Computed properties of InGa4NAs4 (R3m)

The starting structure is that of GaAs (F-43m), with 1/5 of the As replaced by N and 1/5 of the Ga replaced by In in one ordered arrangement.

Method
We optimised the atoms and lattice with plane-wave r2SCAN in our DFT code, keeping the symmetry. For comparison we relaxed it with PBEsol (our DFT code) and the machine-learned potential PET-MAD-S 1.6.

Computing times, on virtual CPUs of a shared AMD EPYC server
Method | k-points | One run
r2SCAN (our DFT code) | 9×9×9 | 4.6 min on 1 CPU
r2SCAN (VASP) | 9×9×9 | not given
PBEsol (our DFT code) | 9×9×9 | 3.3 min on 1 CPU
rMS-RPBEl (VASP) | 9×9×9 | not given
r2SCAN+SOC (our DFT code) | 9×9×9 | 3.6 min on 4 CPUs
HSE06 (our DFT code) | 9×9×9 | 2 min on 16 CPUs
PET-MAD-S 1.6 | n/a | under 1 s on 1 CPU
One run is the wall time to compute the 10-atom cell from scratch, at fixed geometry with those k-points, plus any analysis of its bands, orbitals and charges, which differs between methods.

Structure
The crystal is trigonal (R3m). Its primitive cell in POSCAR format:
InGa4NAs4
1.0
-1.9588 3.3928 0
1.9588 3.3928 0
1.9588 -1.1309 -15.9489
N Ga As In
1 4 4 1
Direct
0.4933 0.7534 0.7399
0.9969 0.0016 0.9953
0.8016 0.5992 0.2025
0.6064 0.1968 0.4096
0.412 0.794 0.618
0.0992 0.9504 0.1488
0.9039 0.5481 0.3558
0.7084 0.1458 0.5626
0.2945 0.3527 0.9418
0.1838 0.4081 0.7758

In has 1 As at 2.65 and 3 N at 2.33 Å.

Properties
Formation energy (eV/atom): r2SCAN gives −0.341, PBEsol gives −0.209, PET-MAD-S 1.6 gives −0.335
Volume per atom (Å³): r2SCAN gives 21.20, PBEsol gives 21.10, PET-MAD-S 1.6 gives 21.22
Bulk modulus (GPa): PET-MAD-S 1.6 gives 72

It has no band gap in r2SCAN. It has none in HSE06 either.

Stability
At 0 K, PET-MAD-S 1.6 finds no imaginary vibration in a supercell of 40 atoms.